Computed properties of MnAuZn2 (P4/mmm)

The starting structure is that of MnZn (Pm-3m), with half of the Mn replaced by Au in one ordered arrangement.

GPAW relaxed the cell in PBEsol, with GPAW's PBE PAW data sets, plane waves to 550 eV, Gaussian smearing of 0.1 eV. A copy was also relaxed with the machine-learned potential PET-OMat-S.

Computing times, on virtual CPUs of a shared server
Method | k-points | One run
PBEsol (GPAW) | 13×13×5 | 5.2 min on 2 CPUs
PET-OMat-S | n/a | under 1 s on 1 CPU
One run is the wall time to compute the 4-atom cell from scratch, at fixed geometry with those k-points, plus any analysis of its bands, orbitals and charges, which differs between methods.

The density of states is a broadened average over interpolated bands, and can be 20% or more from the value at the Fermi level itself. The formation energy's elemental references include antiferromagnetic fcc Mn. The Fermi velocity is from interpolated bands, which at times puts it 10 to 20% too low. Bulk MnAuZn2 was computed with parallel spins. At its relaxed geometry under PBEsol, the lower of two antiparallel starts ends about 20 meV per magnetic atom higher, and no other order was tried.

{"space_group": "P4/mmm (No. 123)", "abc_angstrom": [2.784, 2.784, 7.293], "angles": [90, 90, 90], "sites": [["Mn", "1a", 0, 0, 0], ["Zn", "2h", 0.5, 0.5, 0.231], ["Au", "1b", 0, 0, 0.5]]}

Property | PBEsol | PET-OMat-S
Formation energy (eV/atom) | −0.049 | −0.090
Spin moment per atom (μB) | 0.65 | n/a
Volume per atom (Å³) | 14.13 | 14.93
Bulk modulus (GPa) | 137 | 100
Density of states at E_F (states/eV per atom) | 0.45 | n/a
Shear modulus (GPa) | 46 | 38
Debye temperature from elasticity (K) | 279 | 255
Highest phonon at Γ (cm⁻¹) | 238 | 214
Mean Fermi velocity (10⁵ m/s) | 5.5 | n/a

It has no band gap in PBEsol, and the states at the Fermi level are mainly Mn d.

At 0 K, PBEsol finds no imaginary vibration at the zone centre.